Cu4ZnCdGe2S4Te4 (P1)

Cu4ZnCdGe2S4Te4 was built from Cu2CdGeS2Te2 (C2) by replacing 50% of the Cd by Zn in an ordered pattern.

VASP relaxed the cell in r2SCAN, with PBE PAW potentials (S, Cu, Zn, Ge_d, Cd, Te), a 500 eV cutoff, Gaussian smearing of 0.02 eV. That geometry also served for the hybrid HSE06 (VASP).

Computing times, on virtual CPUs of a shared AMD EPYC server
Method | k-points | One run
r2SCAN (VASP) | 4×4×3 | not given
mTASK (VASP) | 4×4×3 | not given
MS2 (GPAW) | 4×4×3 | 44 min on 8 CPUs
HSE06 (VASP) | 2×2×2 | not given
One run is the wall time to compute the 16-atom cell from scratch, at fixed geometry with those k-points, plus any analysis of its bands, orbitals and charges, which differs between methods.

Spin-orbit coupling is left out of the properties listed below, though the crystal holds Te. The formation energy's elemental references include the S8 molecule. Optical values are for the mean permittivity over polarisations, from direct transitions, broadened by 0.1 eV or more, and lack excitons, local fields and phonons. They have a k-mesh of their own (6×6×4), which can leave them a few per cent off. For HSE06 they come from the transitions of r2SCAN, all moved by the difference between the direct gaps, which can jump by a few tenths of an eV where that gap changes its k-point or its bands. The onset of absorption is not the band gap. In tests on known crystals, it was typically 23% too low in PBEsol and 8% too low in r2SCAN, but 9% too high with the hybrid HSE06.

The crystal is triclinic, P1 (No. 1), with a = 6.894 Å, b = 7.000 Å, c = 8.123 Å, α = 89.2°, β = 89.2°, γ = 71.5°. Its sites are S (0.380, 0.376, 0.247), (0.878, 0.856, 0.744), (0.877, 0.388, 0.014), (0.369, 0.876, 0.500); Cu (0.773, 0.730, 0.977), (0.280, 0.218, 0.467), (0.228, 0.275, 0.032), (0.717, 0.780, 0.521); Ge (0.732, 0.274, 0.231), (0.228, 0.766, 0.729); Zn (0.262, 0.737, 0.262); Cd (0.762, 0.240, 0.762); Te (0.335, 0.375, 0.746), (0.852, 0.880, 0.247), (0.381, 0.889, 0.988), (0.890, 0.397, 0.478).

At 0 K, the machine-learned potential MACE-MPA-0 finds no imaginary vibration in a supercell of 32 atoms. Its r2SCAN energy of mixing from Cu2CdGeS2Te2 and Cu2ZnGeS2Te2 in the C2 structure is +4 meV/atom.

Method | Band gap (eV) | Formation energy (eV/atom) | Volume per atom (Å³) | Onset of strong absorption (10 per μm), in eV
r2SCAN | 0.31 | −0.355 | 23.22 | 1.35
HSE06 | 0.98 | n/a | n/a | 1.79

In r2SCAN the gap is direct in this ordered cell; the valence edge is mainly Cu d, Te p and S p. PBEsol in the program GPAW disagrees on the band gap, giving 0.06 eV.